Sc5SbP4 (Immm)

Sc5SbP4 was derived from Y5SbBi4 (Immm) by replacing Bi by P, then replacing Y by Sc.

How was it computed?
We optimised the atoms and lattice with plane-wave r2SCAN in our DFT code, keeping the symmetry. For comparison we relaxed it with PBEsol (our DFT code) and the machine-learned potential MACE-MPA-0.

Computing times, on virtual CPUs of a shared AMD EPYC server
Method | k-points | One run
r2SCAN (our DFT code) | 9×9×9 | 2.1 min on 1 CPU
PBEsol (our DFT code) | 9×9×9 | 81 s on 1 CPU
OFR2 (VASP) | 9×9×9 | not given
HSE06 (our DFT code) | 9×9×9 | 65 s on 16 CPUs
HSE12s (our DFT code) | 9×9×9 | 56 s on 16 CPUs
MACE-MPA-0 | n/a | under 1 s on 1 CPU
One run is the wall time to compute the 10-atom cell from scratch, at fixed geometry with those k-points, plus any analysis of its bands, orbitals and charges, which differs between methods.

The formation energy's elemental references include orthorhombic P. The density of states is a broadened average over interpolated bands, and can be 20% or more from the value at the Fermi level itself.

Where are the atoms?
The crystal is orthorhombic (Immm). Its primitive cell in POSCAR format:
Sc5SbP4
1.0
0 0 -3.8058
5.4702 0 0
-2.7351 -9.6497 1.9029
Sc Sb P
5 1 4
Direct
0 0 0
0.8019 0.8019 0.6037
0.1981 0.1981 0.3963
0.6119 0.6119 0.2237
0.3881 0.3881 0.7763
0 0.5 0
0.3989 0.8989 0.7978
0.6011 0.1011 0.2022
0.2044 0.7044 0.4088
0.7956 0.2956 0.5912

What is known of its stability?
At 0 K, r2SCAN finds no imaginary vibration at the zone centre.

What does the calculation predict?
Property | Method and value
Formation energy (eV/atom) | r2SCAN gives −1.547, PBEsol gives −1.399, MACE-MPA-0 gives −1.335
Volume per atom (Å³) | r2SCAN gives 20.09, PBEsol gives 19.31, MACE-MPA-0 gives 20.07
Bulk modulus (GPa) | PBEsol gives 95, MACE-MPA-0 gives 89
Density of states at E_F (states/eV per atom) | r2SCAN gives 0.13, PBEsol gives 0.18
Shear modulus (GPa) | PBEsol gives 56, MACE-MPA-0 gives 57
Debye temperature from elasticity (K) | PBEsol gives 459, MACE-MPA-0 gives 466

It has no band gap in r2SCAN, and the states at the Fermi level are mainly Sc d and P p. It has none in HSE06 or HSE12s either.